LaCrSi2 (Cmcm)

This crystal was built from LaMnSi2 (Cmcm) by replacing Mn by Cr.

How was it computed?
The geometry is from r2SCAN (500 eV cutoff) under symmetry constraints. Values from the hybrid HSE06 and PBEsol follow a separate relaxation.

Computing times, on virtual CPUs of a shared AMD EPYC server
Method | k-points | One run
r2SCAN | 9×8×8 | 2.3 min on 1 CPU
PBEsol | 9×8×8 | 1.7 min on 1 CPU
r2SCAN (second run) | 9×8×8 | 88 s on 1 CPU
HSE06 | 7×7×7 | 52 s on 12 CPUs
HSE12s | 7×7×7 | 2.1 min on 12 CPUs
PBEsol+DMFT (w2dynamics) | 8×8×8 | not given
One run is the wall time to compute the 8-atom cell from scratch, at fixed geometry with those k-points, plus any analysis of its bands, orbitals and charges, which differs between methods. DMFT's k-points and times are for primitive cells, which can have fewer atoms, and one run covers its bands and all the iterations of its loop.

r2SCAN tends to overstate a metal's moments. HSE06 tends to make a metal's bands too wide and its moments too large, so a GGA is often nearer to measurement. Bulk LaCrSi2 was computed with parallel spins. At its relaxed geometry under PBEsol, the lower of two antiparallel starts ends about 85 meV per magnetic atom lower, so the moment, gap and stability given are not the ground state's. That test may not hold for r2SCAN, which finds much larger moments.

Where are the atoms?
The crystal is orthorhombic (Cmcm). Its primitive cell in fractional coordinates:
a, b, c = 4.133, 4.275, 9.173 Å; α, β, γ = 76.52°, 90°, 90°
Si 0.75 0.6752 0.6496
Si 0.25 0.3248 0.3504
Si 0.75 0.5342 0.9316
Si 0.25 0.4658 0.0684
Cr 0.75 0.2499 0.5003
Cr 0.25 0.7501 0.4997
La 0.75 0.8996 0.2008
La 0.25 0.1004 0.7992

What is known of its stability?
At 0 K, r2SCAN finds no imaginary vibration at the zone centre.

What does the calculation predict?
Method | Formation energy (eV/atom) | Spin moment per atom (μB) | Volume per atom (Å³) | Bulk modulus (GPa)
r2SCAN | −0.543 | 0.73 | 19.70 | n/a
HSE06 | −0.556 | 0.79 | 19.73 | n/a
PBEsol | −0.506 | 0.26 | 18.29 | 107

It has no band gap in r2SCAN. It has none in HSE06 or HSE12s either. The hybrid HSE12s in a DFT program disagrees on the spin moment per atom, giving 1.12 μB. Dynamical mean-field theory (PBEsol+DMFT in w2dynamics; U = 4.5 eV and J = 0.7 eV on Cr d; no 4f states) describes the paramagnet at 600 K. Such results depend on U and J. The paramagnet is a bad metal, in which d electrons of Cr scatter too strongly to form quasiparticles, so it has no mass enhancement. It has unscreened d moments of up to 3.2 μB.